Relaxed structures: HgCoC4N4S4

One point defect at a time was put into HgCoC4N4S4: Co interstitial; H interstitial. The perfect cell has 28 atoms. Its lattice was held, and the atoms relaxed.

HgCoC4N4S4 (C2), spin-polarized, relaxed in r2SCAN:
{"group": "C2", "cell": {"a": 15.697, "b": 4.59, "c": 11.099, "beta": 135.0}, "sites": [["C", "4c", 0.0742, 0.1117, 0.7965], ["C", "4c", 0.2223, 0.3883, 0.648], ["Co", "2b", 0, 0.7499, 0.5], ["Hg", "2a", 0, 0.0002, 0], ["N", "4c", 0.0452, 0.9815, 0.6819], ["N", "4c", 0.1367, 0.5182, 0.5916], ["S", "4c", 0.1177, 0.2985, 0.9576], ["S", "4c", 0.16, 0.7019, 0.278]]}

HgCoC4N4S4 (started in C2), spin-polarized, relaxed in PBEsol (doubtful: it relaxed to a cell whose proportions differ from the given one's by over 8%):
{"group": "I-4", "cell": {"a": 10.982, "c": 4.764}, "sites": [["C", "8g", 0.0672, 0.7207, 0.393], ["Co", "2d", 0, 0.5, 0.75], ["Hg", "2b", 0, 0, 0.5], ["N", "8g", 0.0409, 0.6347, 0.527], ["S", "8g", 0.1069, 0.838, 0.2013]]}

HgCoC4N4S4 (started in C2), spin-polarized, relaxed in r2SCAN+rVV10 (doubtful: it relaxed to a cell whose proportions differ from the given one's by over 8%):
28
Lattice="5.5598 5.5598 2.0759 5.5598 -5.5598 2.0759 0 0 -8.3036" pbc="T T T"
S 1.721 1.462 -7.023
N 5.015 -1.538 -6.2
Co 5.56 0 -5.19
N 7.098 -0.544 -4.179
Hg 0.001 0 -4.152
N 4.022 0.545 -4.179
C 8.065 -0.914 -3.638
C 3.056 0.914 -3.637
S 4.097 -3.839 -3.356
S 7.022 3.839 -3.357
S 9.399 -1.463 -2.873
S 1.721 1.462 -2.871
C 4.645 -2.504 -2.589
C 6.474 2.504 -2.591
N 5.015 -1.538 -2.048
N 6.104 1.538 -2.049
Co 5.56 0 -1.038
N 7.098 -0.544 -0.027
Hg 0.001 0 0
N 4.022 0.545 -0.027
C 8.065 -0.914 0.513
C 3.056 0.914 0.514
S 4.097 -3.839 0.796
S 7.022 3.839 0.795
S 9.399 -1.463 1.279
C 4.645 -2.504 1.562
C 6.474 2.504 1.561
N 6.104 1.538 2.103

A neutral Co interstitial in HgCoC4N4S4 (C2), 28-atom cell, spin-polarized, relaxed in r2SCAN:
29
Lattice="5.5497 5.5497 2.2948 5.5497 -5.5497 2.2948 0 0 -9.179" pbc="T T T"
S 1.78 1.254 -7.975
N 4.979 -1.502 -7.032
Co 5.383 -0.001 -5.901
N 6.959 -0.407 -4.873
N 3.886 0.374 -4.755
C 7.897 -0.703 -4.247
S 4.329 -3.189 -4.115
C 3.034 0.606 -3.989
S 6.682 3.614 -3.889
S 9.179 -1.172 -3.338
C 4.92 -2.159 -2.988
S 1.896 1.049 -2.898
C 6.389 2.412 -2.848
Hg 5.19 -5.157 -2.712
N 5.328 -1.422 -2.181
N 6.216 1.534 -2.085
Co 5.791 0.027 -0.995
Co 5.727 5.081 -0.449
N 4.128 0.416 -0.077
N 7.289 -0.496 0.141
C 3.123 0.727 0.426
S 4.116 -3.741 0.702
C 8.173 -0.89 0.799
S 7.022 3.69 0.825
C 4.641 -2.439 1.536
C 6.274 2.453 1.622
S 9.321 -1.574 1.771
N 5.826 1.561 2.223
Hg 11.013 0.052 4.521

A neutral Co interstitial in HgCoC4N4S4 (C2), 28-atom cell, spin-polarized, relaxed in PBEsol (doubtful: it relaxed to a cell whose proportions differ from the given one's by over 8%):
29
Lattice="5.491 5.491 2.3818 5.491 -5.491 2.3818 0 0 -9.5273" pbc="T T T"
S 1.837 1.146 -8.236
N 4.989 -1.615 -7.34
Co 5.239 -0.104 -6.225
N 6.805 -0.372 -5.198
N 3.824 0.117 -4.981
Hg 10.904 0.001 -4.686
C 7.717 -0.547 -4.477
C 3.014 0.389 -4.165
S 4.557 -3.383 -3.967
S 6.408 3.727 -3.987
S 8.921 -0.864 -3.404
S 1.945 0.954 -3.041
C 5.09 -2.225 -2.93
C 6.2 2.493 -2.934
Hg 5.406 -5.309 -2.594
N 5.445 -1.368 -2.209
N 6.097 1.581 -2.196
Co 5.75 0.112 -1.074
N 4.104 0.397 -0.197
Co 5.548 5.298 -0.101
N 7.197 -0.301 0.062
S 4.357 -3.735 0.423
C 3.122 0.671 0.39
C 8.063 -0.663 0.78
S 6.681 3.571 0.755
C 4.802 -2.525 1.456
C 5.952 2.39 1.662
S 9.197 -1.326 1.783
N 5.559 1.493 2.321

A neutral Co interstitial in HgCoC4N4S4 (C2), 28-atom cell, spin-polarized, relaxed in r2SCAN+rVV10 (doubtful: it relaxed to a cell whose proportions differ from the given one's by over 8%):
29
Lattice="5.5598 5.5598 2.0759 5.5598 -5.5598 2.0759 0 0 -8.3036" pbc="T T T"
S 1.668 1.509 -7.096
Co 5.463 -0.088 -5.473
N 6.991 -0.549 -4.394
N 3.923 0.361 -4.411
Hg 11.035 -0.079 -3.91
S 4.054 -3.126 -3.803
C 7.906 -0.877 -3.75
C 3.058 0.689 -3.695
S 6.861 3.686 -3.552
S 9.16 -1.403 -2.832
C 4.728 -2.136 -2.693
S 1.886 1.248 -2.698
Hg 5.164 -5.107 -2.605
C 6.415 2.437 -2.625
N 5.19 -1.418 -1.897
N 6.148 1.533 -1.924
Co 5.719 0.059 -0.786
S 3.932 3.904 -0.536
Co 5.755 5.248 -0.326
N 4.047 0.526 0.094
N 7.315 -0.491 0.186
S 4.137 -3.981 0.515
C 3.037 0.89 0.55
C 8.245 -0.93 0.747
S 7.171 3.829 0.779
C 4.709 -2.611 1.202
C 6.45 2.507 1.448
N 5.064 -1.623 1.717
N 6.002 1.553 1.946

A neutral H interstitial in HgCoC4N4S4 (C2), 28-atom cell, spin-polarized, relaxed in r2SCAN:
29
Lattice="5.5497 5.5497 2.2948 5.5497 -5.5497 2.2948 0 0 -9.179" pbc="T T T"
S 1.764 1.382 -7.759
N 5.205 -1.514 -6.925
Hg 5.54 -5.511 -6.804
Co 5.574 -0.022 -5.762
H 3.177 -0.663 -5.321
N 3.799 0.067 -4.931
N 7.05 -0.455 -4.627
C 3.292 0.853 -4.107
C 7.998 -0.759 -4.02
S 6.714 3.895 -3.705
S 4.261 -3.671 -3.577
S 2.022 1.418 -3.284
S 9.301 -1.213 -3.141
C 6.33 2.571 -2.831
C 4.727 -2.355 -2.734
N 6.036 1.622 -2.218
N 5.041 -1.401 -2.137
Hg 5.57 -5.383 -1.986
Co 5.551 0.133 -1.111
N 7.087 -0.359 -0.073
N 4.039 0.629 -0.033
C 8.015 -0.736 0.526
C 3.079 0.926 0.561
S 4.296 -3.782 0.881
S 6.868 3.819 1.012
S 9.284 -1.299 1.386
C 4.833 -2.463 1.685
C 6.36 2.522 1.868
N 6.019 1.581 2.468

A neutral H interstitial in HgCoC4N4S4 (C2), 28-atom cell, spin-polarized, relaxed in PBEsol (doubtful: it relaxed to a cell whose proportions differ from the given one's by over 8%):
29
Lattice="5.491 5.491 2.3818 5.491 -5.491 2.3818 0 0 -9.5273" pbc="T T T"
S 1.752 1.258 -8.063
N 5.261 -1.515 -7.147
N 5.888 1.488 -6.884
Co 5.507 -0.086 -5.952
H 3.134 -0.836 -5.653
N 3.722 -0.092 -5.188
N 6.941 -0.432 -4.812
Hg 10.976 0.001 -4.715
C 3.17 0.623 -4.349
C 7.891 -0.666 -4.16
S 6.577 3.934 -3.787
S 4.344 -3.554 -3.695
S 2.069 1.307 -3.422
S 9.188 -1.025 -3.22
C 6.228 2.613 -2.88
C 4.756 -2.243 -2.808
N 5.031 -1.283 -2.187
N 5.955 1.663 -2.243
Hg 5.435 -5.286 -2.094
Co 5.5 0.206 -1.151
N 6.973 -0.275 -0.103
N 4.016 0.635 -0.087
C 7.883 -0.633 0.55
C 3.057 0.876 0.551
S 4.458 -3.741 0.851
S 6.664 3.687 1.067
S 9.129 -1.162 1.471
C 4.939 -2.447 1.739
C 6.198 2.419 1.995

A neutral H interstitial in HgCoC4N4S4 (C2), 28-atom cell, spin-polarized, relaxed in r2SCAN+rVV10 (doubtful: it relaxed to a cell whose proportions differ from the given one's by over 8%):
29
Lattice="5.5598 5.5598 2.0759 5.5598 -5.5598 2.0759 0 0 -8.3036" pbc="T T T"
S 1.713 1.515 -6.987
N 5.128 -1.502 -6.281
Hg 5.552 -5.506 -6.193
Co 5.581 0.022 -5.183
H 3.218 -0.598 -4.694
N 3.809 0.186 -4.359
N 7.096 -0.498 -4.14
C 8.063 -0.863 -3.598
C 3.249 1.017 -3.615
S 6.902 3.912 -3.427
S 4.123 -3.752 -3.325
S 1.9 1.565 -2.904
S 9.404 -1.391 -2.825
C 6.426 2.563 -2.641
C 4.656 -2.429 -2.537
N 6.06 1.597 -2.096
N 5.019 -1.471 -1.974
Hg 5.593 -5.42 -1.841
Co 5.56 0.093 -1.013
N 7.127 -0.406 -0.03
N 4.036 0.639 0.019
C 8.075 -0.819 0.513
C 3.059 0.99 0.553
S 4.111 -3.804 0.79
S 7.029 3.885 0.843
S 9.38 -1.429 1.281
C 4.712 -2.466 1.51
C 6.462 2.567 1.625
N 6.079 1.619 2.189
